Relaxed structures: SiC

The crystal structure of SiC was changed from R3m to P63mc, zinc blende or WC type. The composition was held, and the atoms and the lattice relaxed within each structure's symmetry.

SiC (R3m), relaxed in PBE+D4 (VASP):
{"group": "R3m", "cell": {"a": 3.075, "c": 37.727}, "sites": [["C", "3a", 0, 0, 0.1333], ["C", "3a", 0, 0, 0.4001], ["C", "3a", 0, 0, 0.6001], ["C", "3a", 0, 0, 0.8666], ["C", "3a", 0, 0, 0], ["Si", "3a", 0, 0, 0.0833], ["Si", "3a", 0, 0, 0.35], ["Si", "3a", 0, 0, 0.55], ["Si", "3a", 0, 0, 0.8166], ["Si", "3a", 0, 0, 0.95]]}

SiC (P63mc), relaxed in PBE+D4 (VASP):
{"group": "P6_3mc", "cell": {"a": 3.074, "c": 10.063}, "sites": [["C", "2a", 0, 0, 0.0004], ["C", "2b", "1/3", "2/3", 0.2498], ["Si", "2a", 0, 0, 0.1879], ["Si", "2b", "1/3", "2/3", 0.4378]]}

SiC (F-43m), relaxed in PBE+D4 (VASP):
{"group": "F-43m", "cell": {"a": 4.351}, "sites": [["C", "4a", 0, 0, 0], ["Si", "4c", 0.25, 0.25, 0.25]]}

SiC (P-6m2), unstable to distortion according to a learned potential, relaxed in PBE+D4 (VASP):
{"group": "P-6m2", "cell": {"a": 2.836, "c": 2.549}, "sites": [["C", "1d", "1/3", "2/3", 0.5], ["Si", "1a", 0, 0, 0]]}

SiC (P-6m2), unstable to distortion according to a learned potential, relaxed in r2SCAN+D3(BJ) (VASP):
{"group": "P-6m2", "cell": {"a": 2.839, "c": 2.537}, "sites": [["C", "1d", "1/3", "2/3", 0.5], ["Si", "1a", 0, 0, 0]]}
